Relaxed structures: In2GaP3

The amount of Si in In2GaP3 was varied, by putting it in place of one P atom (site 1 of 6) in cells of 36, 24 and 12 atoms. In each cell the atoms and the lattice relaxed.

In2GaP3 (Cm), relaxed in r2SCAN (our DFT code):
{"group": "Cm", "cell": {"a": 15.064, "b": 4.056, "c": 9.738, "beta": 105.74}, "sites": [["Ga", "2a", 0.0569, 0, 0.608], ["Ga", "2a", 0.2773, 0.5, 0.559], ["In", "2a", 0.112, 0, 0.2297], ["In", "2a", 0.2211, 0.5, 0.9385], ["In", "2a", 0.3886, 0, 0.2862], ["In", "2a", 0.4458, 0, 0.8799], ["P", "2a", 0.0113, 0.5, 0.1512], ["P", "2a", 0.0691, 0.5, 0.745], ["P", "2a", 0.1845, 0, 0.4995], ["P", "2a", 0.2354, 0, 0.0976], ["P", "2a", 0.3445, 0.5, 0.8066], ["P", "2a", 0.4035, 0.5, 0.4488]]}

In2GaP3 (Cm), relaxed in PBEsol (our DFT code):
{"group": "Cm", "cell": {"a": 14.998, "b": 4.04, "c": 9.691, "beta": 105.73}, "sites": [["Ga", "2a", 0.0569, 0, 0.608], ["Ga", "2a", 0.2771, 0.5, 0.5586], ["In", "2a", 0.1119, 0, 0.2299], ["In", "2a", 0.2211, 0.5, 0.9387], ["In", "2a", 0.3886, 0, 0.2861], ["In", "2a", 0.4459, 0, 0.8799], ["P", "2a", 0.0113, 0.5, 0.1512], ["P", "2a", 0.0692, 0.5, 0.7449], ["P", "2a", 0.1846, 0, 0.4996], ["P", "2a", 0.2353, 0, 0.0976], ["P", "2a", 0.3446, 0.5, 0.8068], ["P", "2a", 0.4035, 0.5, 0.4486]]}

In2GaP3 (Cm), relaxed in HSE06 (our DFT code):
{"group": "Cm", "cell": {"a": 15.062, "b": 4.058, "c": 9.733, "beta": 105.66}, "sites": [["Ga", "2a", 0.0568, 0, 0.6083], ["Ga", "2a", 0.2772, 0.5, 0.5588], ["In", "2a", 0.1119, 0, 0.2293], ["In", "2a", 0.2211, 0.5, 0.9389], ["In", "2a", 0.3886, 0, 0.286], ["In", "2a", 0.4455, 0, 0.8802], ["P", "2a", 0.0115, 0.5, 0.1513], ["P", "2a", 0.0692, 0.5, 0.7458], ["P", "2a", 0.1844, 0, 0.4988], ["P", "2a", 0.2355, 0, 0.0976], ["P", "2a", 0.3447, 0.5, 0.8071], ["P", "2a", 0.4035, 0.5, 0.4479]]}

In2GaP3 (Cm), relaxed in LDA (CP2K):
{"group": "Cm", "cell": {"a": 14.907, "b": 4.012, "c": 9.632, "beta": 105.8}, "sites": [["Ga", "2a", 0.0569, 0, 0.608], ["Ga", "2a", 0.2771, 0.5, 0.5584], ["In", "2a", 0.112, 0, 0.2299], ["In", "2a", 0.2212, 0.5, 0.9387], ["In", "2a", 0.3886, 0, 0.286], ["In", "2a", 0.446, 0, 0.88], ["P", "2a", 0.0112, 0.5, 0.1513], ["P", "2a", 0.0692, 0.5, 0.745], ["P", "2a", 0.1845, 0, 0.4997], ["P", "2a", 0.2352, 0, 0.0977], ["P", "2a", 0.3446, 0.5, 0.8067], ["P", "2a", 0.4034, 0.5, 0.4487]]}

Si substituting for P (site 1 of 6) in In2GaP3 (Cm), 5.56% Si, relaxed in r2SCAN (our DFT code):
36
Lattice="-7.5421 -6.0931 0.0147 7.5421 -6.0931 -0.0147 -2.6315 0 9.384" pbc="T T T"
In 4.044 -8.127 0.584
In -3.489 -6.093 0.576
In 4.044 -4.059 0.584
In 0.511 -10.151 1.117
In 0.516 -6.093 1.128
In 0.511 -2.035 1.117
P 1.835 -8.133 1.817
P -5.7 -6.093 1.82
P 1.835 -4.053 1.817
P -1.69 -10.154 2.385
P -1.708 -6.093 2.392
P -1.69 -2.032 2.385
Ga -1.899 -8.129 3.675
Ga 5.651 -6.093 3.683
Ga -1.899 -4.057 3.675
Ga -5.322 -6.093 4.148
Ga 2.195 -8.121 4.158
Ga 2.195 -4.065 4.158
P -4.108 -8.115 4.693
Si 3.439 -6.093 4.68
P -4.108 -4.071 4.693
P -0.016 -8.137 5.169
P -7.509 -6.093 5.171
P -0.016 -4.049 5.169
In -0.21 -10.165 6.691
In -0.196 -6.093 6.69
In -0.21 -2.022 6.691
In -3.714 -8.128 7.222
In 3.803 -6.093 7.216
In -3.714 -4.059 7.222
P -2.407 -10.16 7.969
P -2.405 -6.093 7.965
P -2.407 -2.026 7.969
P -5.926 -8.129 8.47
P 1.605 -6.093 8.485
P -5.926 -4.057 8.47

Si substituting for P (site 1 of 6) in In2GaP3 (Cm), 5.56% Si, relaxed in PBEsol (our DFT code):
36
Lattice="-7.5071 -6.0688 0.0127 7.5071 -6.0688 -0.0127 -2.6169 0 9.3386" pbc="T T T"
In 4.027 -8.095 0.582
In -3.471 -6.069 0.571
In 4.027 -4.043 0.582
In 0.51 -10.109 1.108
In 0.514 -6.069 1.123
In 0.51 -2.028 1.108
P 1.827 -8.101 1.809
P -5.674 -6.069 1.807
P 1.827 -4.037 1.809
P -1.68 -10.115 2.373
P -1.699 -6.069 2.38
P -1.68 -2.023 2.373
Ga -1.891 -8.098 3.656
Ga 5.628 -6.069 3.666
Ga -1.891 -4.04 3.656
Ga 2.186 -8.092 4.143
Ga -5.294 -6.069 4.13
Ga 2.186 -4.046 4.143
P -4.089 -8.083 4.67
Si 3.422 -6.069 4.656
P -4.089 -4.054 4.67
P -0.015 -8.105 5.146
P -7.472 -6.069 5.145
P -0.015 -4.033 5.146
In -0.208 -10.125 6.659
In -0.192 -6.069 6.658
In -0.208 -2.013 6.659
In -3.694 -8.095 7.186
In 3.787 -6.069 7.18
In -3.694 -4.043 7.186
P -2.396 -10.121 7.929
P -2.391 -6.069 7.927
P -2.396 -2.016 7.929
P -5.897 -8.097 8.428
P 1.6 -6.069 8.445
P -5.897 -4.04 8.428

Si substituting for P (site 1 of 6) in In2GaP3 (Cm), 5.56% Si, relaxed in LDA (CP2K):
36
Lattice="-7.4597 -6.0249 0.0173 7.4597 -6.0249 -0.0173 -2.6062 0 9.2815" pbc="T T T"
In 3.999 -8.036 0.576
In -3.452 -6.025 0.57
In 3.999 -4.014 0.576
In 0.503 -10.036 1.1
In 0.508 -6.025 1.114
In 0.503 -2.013 1.1
P 1.814 -8.042 1.798
P -5.639 -6.025 1.801
P 1.814 -4.007 1.798
P -1.671 -10.043 2.36
P -1.69 -6.025 2.366
P -1.671 -2.007 2.36
Ga -1.881 -8.039 3.635
Ga 5.587 -6.025 3.641
Ga -1.881 -4.011 3.635
Ga 2.171 -8.031 4.116
Ga -5.264 -6.025 4.11
Ga 2.171 -4.019 4.116
P -4.065 -8.026 4.643
Si 3.399 -6.025 4.626
P -4.065 -4.024 4.643
P -0.015 -8.046 5.112
P -7.429 -6.025 5.117
P -0.015 -4.004 5.112
In -0.211 -10.051 6.619
In -0.195 -6.025 6.618
In -0.211 -1.999 6.619
In -3.675 -8.037 7.142
In 3.757 -6.025 7.13
In -3.675 -4.013 7.142
P -2.385 -10.049 7.88
P -2.38 -6.025 7.878
P -2.385 -2.001 7.88
P -5.863 -8.038 8.378
P 1.587 -6.025 8.39
P -5.863 -4.011 8.378

Si substituting for P (site 1 of 6) in In2GaP3 (Cm), 8.33% Si, relaxed in r2SCAN (our DFT code):
24
Lattice="-7.5705 2.0099 0.0197 0.0108 8.0792 0.0237 2.6467 4.0159 -9.4059" pbc="T T T"
In -0.848 6.033 -8.797
In -0.855 10.07 -8.785
In -4.418 12.091 -8.274
In -4.396 8.046 -8.242
P -3.068 6.005 -7.571
P -3.064 10.08 -7.544
P 0.961 6.042 -7.01
P 0.962 10.084 -7.004
Ga 0.74 4.022 -5.722
Ga 0.747 8.058 -5.685
Ga -2.749 6.049 -5.239
Ga -2.727 10.092 -5.209
P -1.475 4.025 -4.693
Si -1.455 8.053 -4.678
P -4.944 6.028 -4.207
P -4.907 10.101 -4.203
In -5.145 4.016 -2.651
In -5.111 8.065 -2.663
In -1.09 4.031 -2.161
In -1.097 8.086 -2.144
P 0.233 2.014 -1.387
P 0.244 6.05 -1.421
P -3.302 4.04 -0.905
P -3.3 8.078 -0.875

Si substituting for P (site 1 of 6) in In2GaP3 (Cm), 8.33% Si, relaxed in PBEsol (our DFT code):
24
Lattice="-7.5371 1.9995 0.02 0.0121 8.0426 0.025 2.6357 3.9964 -9.3599" pbc="T T T"
In -0.841 6.005 -8.754
In -0.85 10.023 -8.739
In -4.373 8.006 -8.2
In -4.398 12.033 -8.238
P -3.052 5.972 -7.535
P -3.049 10.033 -7.505
P 0.96 6.015 -6.975
P 0.962 10.037 -6.969
Ga 0.735 4.003 -5.693
Ga 0.746 8.021 -5.656
Ga -2.737 6.016 -5.208
Ga -2.712 10.047 -5.176
P -1.47 4.006 -4.671
Si -1.45 8.014 -4.658
P -4.922 5.999 -4.184
P -4.885 10.056 -4.181
In -5.124 3.996 -2.635
In -5.086 8.028 -2.649
In -1.084 4.012 -2.153
In -1.091 8.048 -2.135
P 0.23 2.003 -1.378
P 0.244 6.022 -1.418
P -3.286 4.022 -0.901
P -3.283 8.042 -0.87

Si substituting for P (site 1 of 6) in In2GaP3 (Cm), 8.33% Si, relaxed in HSE06 (our DFT code):
24
Lattice="-7.5644 2.0206 0.0246 0.008 8.1123 0.0088 2.6536 4.0487 -9.3982" pbc="T T T"
In -0.843 6.077 -8.798
In -0.852 10.127 -8.793
In -4.399 12.158 -8.27
In -4.385 8.094 -8.237
P -3.06 6.054 -7.57
P -3.062 10.135 -7.554
P 0.967 6.076 -7.013
P 0.969 10.138 -7.016
Ga 0.742 4.05 -5.724
Ga 0.754 8.108 -5.697
Ga -2.738 6.079 -5.223
Ga -2.714 10.141 -5.208
P -1.471 4.052 -4.689
Si -1.451 8.097 -4.683
P -4.939 6.059 -4.193
P -4.901 10.148 -4.197
In -5.141 4.041 -2.653
In -5.108 8.108 -2.673
In -1.085 4.053 -2.157
In -1.097 8.117 -2.139
P 0.229 2.027 -1.397
P 0.243 6.081 -1.431
P -3.299 4.055 -0.905
P -3.302 8.11 -0.881

Si substituting for P (site 1 of 6) in In2GaP3 (Cm), 8.33% Si, relaxed in LDA (CP2K):
24
Lattice="-7.4885 1.9849 0.0242 0.0122 7.9846 0.0243 2.6245 3.9683 -9.303" pbc="T T T"
In -0.832 5.962 -8.698
In -0.841 9.951 -8.684
In -4.366 11.947 -8.185
In -4.342 7.949 -8.148
P -3.027 5.93 -7.485
P -3.025 9.962 -7.456
P 0.958 5.973 -6.931
P 0.96 9.964 -6.925
Ga 0.733 3.974 -5.657
Ga 0.742 7.964 -5.621
Ga -2.713 5.976 -5.172
Ga -2.688 9.972 -5.142
P -1.457 3.977 -4.642
Si -1.436 7.957 -4.628
P -4.885 5.956 -4.156
P -4.849 9.983 -4.154
In -5.089 3.967 -2.616
In -5.053 7.971 -2.628
In -1.077 3.983 -2.14
In -1.085 7.99 -2.125
P 0.23 1.987 -1.372
P 0.243 5.979 -1.409
P -3.263 3.993 -0.894
P -3.259 7.984 -0.864

Si substituting for P (site 1 of 6) in In2GaP3 (Cm), 16.7% Si, relaxed in r2SCAN (our DFT code):
12
Lattice="0 -4.0498 0 -7.6084 2.0249 0.0402 2.6861 0 -9.4202" pbc="T T T"
In -0.834 -2.025 -8.803
In -4.404 0 -8.262
P -3.057 -2.025 -7.566
P 1.004 -2.025 -7.039
Ga 0.757 0 -5.736
Ga -2.784 -2.025 -5.214
Si -1.457 0 -4.711
P -4.957 -2.025 -4.211
In -5.153 0 -2.662
In -1.1 0 -2.145
P 0.247 -2.025 -1.419
P -3.319 0 -0.887

Si substituting for P (site 1 of 6) in In2GaP3 (Cm), 16.7% Si, relaxed in PBEsol (our DFT code):
12
Lattice="0 -4.0328 0 -7.5744 2.0164 0.0432 2.678 0 -9.3712" pbc="T T T"
In -0.825 -2.016 -8.754
In -4.378 0 -8.22
P -3.038 -2.016 -7.523
P 1.007 -2.016 -7.001
Ga 0.754 0 -5.707
Ga -2.77 -2.016 -5.176
Si -1.453 0 -4.691
P -4.936 -2.016 -4.184
In -5.13 0 -2.643
In -1.095 0 -2.137
P 0.244 -2.016 -1.415
P -3.302 0 -0.881

Si substituting for P (site 1 of 6) in In2GaP3 (Cm), 16.7% Si, relaxed in LDA (CP2K):
12
Lattice="0 -4.0037 0 -7.5233 2.0018 0.0476 2.6657 0 -9.3137" pbc="T T T"
In -0.816 -2.002 -8.699
In -4.347 0 -8.167
P -3.013 -2.002 -7.472
P 1.003 -2.002 -6.955
Ga 0.749 0 -5.669
Ga -2.743 -2.002 -5.141
Si -1.44 0 -4.66
P -4.897 -2.002 -4.157
In -5.094 0 -2.623
In -1.087 0 -2.126
P 0.244 -2.002 -1.407
P -3.277 0 -0.874
